Relaxed structures: Al2PSb

Shear strain was applied to Al2PSb between [110] and [001]. The strain is the decrease of the right angle between them, in hundredths of a radian. Indices refer to the conventional cell of the ordered crystal (P-4m2). On the cubic axes of the simpler crystal in which P and Sb aren't told apart, [001] is of the type <100> and [110] is of the type <100>. Only the atoms relaxed in the strained cells.

Al2PSb (P-4m2), +1.2% shear strain between [110] and [001], relaxed in PBEsol (VASP):
{"group": "C2", "cell": {"a": 5.809, "b": 5.809, "c": 5.824, "beta": 90.69}, "sites": [["Al", "4c", 0.2493, 0.2491, 0.2786], ["P", "2b", 0, 0, 0.5], ["Sb", "2a", 0, 0.5019, 0]]}

Al2PSb (P-4m2), +2.4% shear strain between [110] and [001], relaxed in PBEsol (VASP):
{"group": "C2", "cell": {"a": 5.809, "b": 5.809, "c": 5.824, "beta": 91.38}, "sites": [["Al", "4c", 0.2486, 0.2481, 0.2786], ["P", "2b", 0, 0, 0.5], ["Sb", "2a", 0, 0.5038, 0]]}

Al2PSb (P-4m2), +3.6% shear strain between [110] and [001], relaxed in PBEsol (VASP):
{"group": "C2", "cell": {"a": 5.81, "b": 5.809, "c": 5.825, "beta": 92.06}, "sites": [["Al", "4c", 0.2479, 0.2471, 0.2786], ["P", "2b", 0, 0, 0.5], ["Sb", "2a", 0, 0.5057, 0]]}
